Tetragonal NaFeNb2O6 from first principles

This crystal was modelled from KScNb2O6 (P4/mmm; itself made from SrTiO3 by substitution) by replacing K by Na, then replacing Sc by Fe.

Method
VASP relaxed the cell in PBE, with PBE PAW potentials (O, Na_pv, Fe, Nb_sv), a 520 eV cutoff, Gaussian smearing of 0.1 eV. That geometry also served for LAK (VASP). A copy was also relaxed with the machine-learned potential MACE-MPA-0.

Computing times, on virtual CPUs of a shared server
Method | k-points | One run
PBE (VASP) | 7×7×4 | 2.9 min on 2 CPUs
LAK (VASP) | 7×7×4 | 39 min on 2 CPUs
MACE-MPA-0 | n/a | under 1 s on 1 CPU
One run is the wall time to compute the 10-atom cell from scratch, at fixed geometry with those k-points, plus any analysis of its bands, orbitals and charges, which differs between methods.

A machine-learned potential finds that this structure, once disturbed, distorts and gains at least 146 meV per atom. PBE often misses the gap of magnetic compounds like this one. Bulk NaFeNb2O6 was computed with parallel spins. At its relaxed geometry under PBE, one antiparallel start ends about 20 meV per magnetic atom higher, and no other order was tried.

Structure
The crystal is tetragonal (P4/mmm). Its primitive cell in POSCAR format:
NaFeNb2O6
1.0
3.9717 0 0
0 3.9717 0
0 0 7.9393
O Na Fe Nb
6 1 1 2
Direct
0 0.5 0.2567
0.5 0 0.2567
0.5 0.5 0
0 0.5 0.7433
0.5 0 0.7433
0.5 0.5 0.5
0 0 0
0 0 0.5
0.5 0.5 0.2506
0.5 0.5 0.7494

Stability
At 0 K, MACE-MPA-0 finds it unstable, with imaginary vibration at the zone centre (down to 169i cm⁻¹).

Properties
Property | Method and value
Formation energy (eV/atom) | PBE gives −2.041
Spin moment per atom (μB) | PBE gives 0.32, LAK gives 0.32
Volume per atom (Å³) | PBE gives 12.52, MACE-MPA-0 gives 12.93
Bulk modulus (GPa) | MACE-MPA-0 gives 182

It has no band gap in PBE, and the states at the Fermi level are mainly Fe d and Nb d. Local-orbital PBEsol in the program CP2K has no result, as it didn't converge within the allowed steps.